Computed properties of Ta3Nb3Ir2 (R32)

Ta3Nb3Ir2 was derived from Ti3Nb3Ir2 (R32) by replacing Ti by Ta.

Method
We optimised the atoms and lattice with plane-wave r2SCAN in our DFT code, keeping the symmetry. For comparison we relaxed it with PBEsol (our DFT code).

Computing times, on virtual CPUs of a shared AMD EPYC server
Method | k-points | One run
r2SCAN (our DFT code) | 8×8×8 | 99 s on 1 CPU
PBEsol (our DFT code) | 8×8×8 | 56 s on 1 CPU
OFR2 (VASP) | 8×8×8 | not given
r2SCAN+rVV10 (VASP) | 8×8×8 | not given
HSE06 (our DFT code) | 7×7×7 | 52 s on 8 CPUs
HSEsol+SOC (our DFT code) | 7×7×7 | 4.3 min on 16 CPUs
PBEsol+DMFT (w2dynamics) | 8×8×8 | not given
One run is the wall time to compute the 8-atom cell from scratch, at fixed geometry with those k-points, plus any analysis of its bands, orbitals and charges, which differs between methods. DMFT's k-points and times are for primitive cells, which can have fewer atoms, and one run covers its bands and all the iterations of its loop.

The resistivity is only the part that phonons cause in a perfect, ordered crystal, by the Boltzmann equation with harmonic phonons and no thermal expansion. In tests, half of 74 compounds measured 1.1 to 2 times r2SCAN's value, or 1.2 to 2.1 times PBEsol's, in part from their defects. A quarter measured more, carbides often several times as much, and a few about a third less than was computed. Spin-orbit coupling is left out, and can matter with Ir or Ta: in tests with Ta, W, Re, Ir and Pt, leaving it out put the resistivity 4 to 36% low. The mean over directions is the inverse of the mean conductivity, and is near a polycrystal's value.

Structure
The crystal is trigonal (R32). Its primitive cell in POSCAR format:
Ta3Nb3Ir2
1.0
3.6377 2.1002 2.9706
-3.6377 2.1002 2.9706
0 -4.2005 2.9706
Ta Nb Ir
3 3 2
Direct
0.2497 0.7503 0
0 0.2497 0.7503
0.7503 0 0.2497
0.2497 0.7503 0.5
0.5 0.2497 0.7503
0.7503 0.5 0.2497
0.2482 0.2482 0.2482
0.7518 0.7518 0.7518

Properties
Property | r2SCAN | PBEsol
Formation energy (eV/atom) | −0.513 | −0.454
Volume per atom (Å³) | 17.02 | 16.71
Resistivity from phonons at 300 K (mean over directions), in μΩ cm | 22.2 | 33.2
Bulk modulus (GPa) | n/a | 251

It has no band gap in r2SCAN, and the states at the Fermi level are mainly Nb d and Ta d. It has none in HSE06 or HSEsol+SOC either. Dynamical mean-field theory (PBEsol+DMFT in w2dynamics; U = 3 eV and J = 0.48 eV on Nb d) describes the paramagnet at 600 K. Such results depend on U and J. The paramagnet is a Fermi liquid. It has a mass enhancement of 1.0 and no large unscreened d moment.

Stability
At 0 K, r2SCAN finds no imaginary vibration in a supercell of 64 atoms.